Relaxed structures: VAl3

Films of VAl3 with (100) faces were cut to different thicknesses. Each has the bulk's composition, and bare surfaces. The in-plane lattice was held at the bulk's, and all atoms relaxed.

The (100) surface of VAl3 (I4/mmm), 3.8 Å film, relaxed in PBE:
8
Lattice="8.3118 0 0 0 3.7675 0 0 0 14.8837" pbc="T T F"
Al 2.143 0 6.475
Al 6.169 0 6.475
Al 0 1.884 6.552
V 4.156 1.884 6.61
V 0 0 8.273
Al 4.156 0 8.332
Al 2.013 1.884 8.409
Al 6.299 1.884 8.409

The (100) surface of VAl3 (I4/mmm), 3.8 Å film, relaxed in r2SCAN:
8
Lattice="8.2409 0 0 0 3.7442 0 0 0 14.8837" pbc="T T F"
Al 2.106 0 6.476
Al 6.135 0 6.476
Al 0 1.872 6.589
V 4.12 1.872 6.564
V 0 0 8.319
Al 4.12 0 8.294
Al 2.014 1.872 8.408
Al 6.227 1.872 8.408

The (100) surface of VAl3 (I4/mmm), 5.7 Å film, relaxed in PBE:
12
Lattice="8.3118 0 0 0 3.7675 0 0 0 16.7673" pbc="T T F"
Al 2.171 0 6.43
Al 6.141 0 6.43
Al 0 1.884 6.558
V 4.156 1.884 6.595
V 0 0 8.384
Al 4.156 0 8.384
Al 2.082 1.884 8.384
Al 6.23 1.884 8.384
Al 0 1.884 10.209
V 4.156 1.884 10.172
Al 2.171 0 10.337
Al 6.141 0 10.337

The (100) surface of VAl3 (I4/mmm), 5.7 Å film, relaxed in r2SCAN:
12
Lattice="8.2409 0 0 0 3.7442 0 0 0 16.7673" pbc="T T F"
Al 2.152 0 6.449
Al 6.089 0 6.449
Al 0 1.872 6.577
V 4.12 1.872 6.589
V 0 0 8.384
Al 4.12 0 8.384
Al 2.066 1.872 8.384
Al 6.175 1.872 8.384
Al 0 1.872 10.191
V 4.12 1.872 10.179
Al 2.152 0 10.318
Al 6.089 0 10.318

The (100) surface of VAl3 (I4/mmm), 7.5 Å film, relaxed in PBE:
16
Lattice="8.3118 0 0 0 3.7675 0 0 0 18.651" pbc="T T F"
Al 2.165 0 6.433
Al 6.147 0 6.433
Al 0 1.884 6.516
V 4.156 1.884 6.643
V 0 0 8.367
Al 4.156 0 8.421
Al 2.07 1.884 8.351
Al 6.242 1.884 8.351
Al 0 1.884 10.23
Al 2.086 0 10.3
Al 6.226 0 10.3
V 4.156 1.884 10.284
V 0 0 12.008
Al 4.156 0 12.135
Al 1.991 1.884 12.218
Al 6.321 1.884 12.218

The (100) surface of VAl3 (I4/mmm), 7.5 Å film, relaxed in r2SCAN:
16
Lattice="8.2409 0 0 0 3.7442 0 0 0 18.651" pbc="T T F"
Al 2.139 0 6.461
Al 6.101 0 6.461
Al 0 1.872 6.551
V 4.12 1.872 6.633
V 0 0 8.373
Al 4.12 0 8.412
Al 2.054 1.872 8.361
Al 6.187 1.872 8.361
Al 0 1.872 10.239
Al 2.066 0 10.29
Al 6.175 0 10.29
V 4.12 1.872 10.278
V 0 0 12.018
Al 4.12 0 12.1
Al 1.981 1.872 12.19
Al 6.26 1.872 12.19

The (100) surface of VAl3 (I4/mmm), 9.4 Å film, relaxed in r2SCAN:
20
Lattice="8.2409 0 0 0 3.7442 0 0 0 20.5347" pbc="T T F"
Al 2.148 0 6.461
Al 6.093 0 6.461
Al 0 1.872 6.579
V 4.12 1.872 6.635
V 0 0 8.407
Al 4.12 0 8.399
Al 2.059 1.872 8.365
Al 6.182 1.872 8.365
Al 2.065 0 10.267
Al 6.176 0 10.267
Al 0 1.872 10.267
V 4.12 1.872 10.267
V 0 0 12.127
Al 4.12 0 12.136
Al 2.059 1.872 12.169
Al 6.182 1.872 12.169
V 4.12 1.872 13.9
Al 0 1.872 13.956
Al 2.148 0 14.074
Al 6.093 0 14.074
